Relaxed structures: MnFe2Ga

Films of MnFe2Ga were cut with (010) or (100) faces. Each has the bulk's composition, and bare surfaces. Indices refer to the conventional cell of the ordered crystal (Immm). The in-plane lattice was held at the bulk's, and all atoms relaxed.

MnFe2Ga (Immm), spin-polarized, relaxed in r2SCAN:
{"group": "Immm", "cell": {"a": 3.197, "b": 3.966, "c": 8.087}, "sites": [["Fe", "4j", 0, 0.5, 0.2487], ["Ga", "2c", 0, 0, 0.5], ["Mn", "2a", 0, 0, 0]]}

The (010) surface of MnFe2Ga (Immm), 10.0 Å film, spin-polarized, relaxed in r2SCAN:
20
Lattice="8.087 0 0 0 3.1962 0 0 0 20.9607" pbc="T T F"
Mn 4.044 1.598 6.301
Ga 0 1.598 6.389
Fe 1.903 0 6.71
Fe 6.184 0 6.71
Ga 4.044 0 8.437
Mn 0 0 8.478
Fe 2.062 1.598 8.526
Fe 6.025 1.598 8.526
Fe 1.998 0 10.48
Fe 6.089 0 10.48
Ga 0 1.598 10.48
Mn 4.044 1.598 10.48
Fe 2.062 1.598 12.435
Fe 6.025 1.598 12.435
Mn 0 0 12.483
Ga 4.044 0 12.524
Fe 1.903 0 14.25
Fe 6.184 0 14.25
Ga 0 1.598 14.571
Mn 4.044 1.598 14.659

The (010) surface of MnFe2Ga (Immm), 10.0 Å film, spin-polarized, relaxed in PBEsol:
20
Lattice="7.8867 0 0 0 2.9475 0 0 0 20.9607" pbc="T T F"
Ga 0 1.474 6.322
Mn 3.943 1.474 6.3
Fe 1.92 0 6.721
Fe 5.967 0 6.721
Ga 3.943 0 8.437
Mn 0 0 8.463
Fe 1.921 1.474 8.562
Fe 5.965 1.474 8.562
Fe 2.033 0 10.48
Fe 5.854 0 10.48
Ga 0 1.474 10.48
Mn 3.943 1.474 10.48
Fe 1.921 1.474 12.399
Fe 5.965 1.474 12.399
Mn 0 0 12.497
Ga 3.943 0 12.523
Fe 1.92 0 14.24
Fe 5.967 0 14.24
Ga 0 1.474 14.638
Mn 3.943 1.474 14.661

The (100) surface of MnFe2Ga (Immm), 8.8 Å film, spin-polarized, relaxed in r2SCAN:
24
Lattice="8.087 0 0 0 3.9662 0 0 0 20.3686" pbc="T T F"
Mn 4.044 1.983 6.012
Ga 0 1.983 6.179
Fe 1.886 0 6.291
Fe 6.201 0 6.291
Ga 4.044 0 7.697
Mn 0 0 7.829
Fe 2.033 1.983 7.769
Fe 6.054 1.983 7.769
Fe 2.054 0 9.38
Fe 6.033 0 9.38
Ga 0 1.983 9.385
Mn 4.044 1.983 9.379
Mn 0 0 10.99
Ga 4.044 0 10.984
Fe 1.99 1.983 10.989
Fe 6.097 1.983 10.989
Mn 4.044 1.983 12.54
Fe 2.01 0 12.6
Fe 6.077 0 12.6
Ga 0 1.983 12.672
Fe 2.158 1.983 14.077
Fe 5.929 1.983 14.077
Ga 4.044 0 14.19
Mn 0 0 14.357

The (100) surface of MnFe2Ga (Immm), 8.8 Å film, spin-polarized, relaxed in PBEsol:
24
Lattice="7.8867 0 0 0 3.9803 0 0 0 20.3686" pbc="T T F"
Mn 3.943 1.99 6.342
Ga 0 1.99 6.425
Fe 1.807 0 6.594
Fe 6.08 0 6.594
Ga 3.943 0 7.908
Mn 0 0 8.008
Fe 2.017 1.99 7.956
Fe 5.869 1.99 7.956
Ga 0 1.99 9.443
Fe 1.936 0 9.474
Fe 5.951 0 9.474
Mn 3.943 1.99 9.462
Mn 0 0 10.907
Ga 3.943 0 10.925
Fe 2.007 1.99 10.895
Fe 5.879 1.99 10.895
Fe 1.926 0 12.413
Fe 5.961 0 12.413
Mn 3.943 1.99 12.36
Ga 0 1.99 12.461
Fe 2.137 1.99 13.775
Fe 5.75 1.99 13.775
Ga 3.943 0 13.943
Mn 0 0 14.026
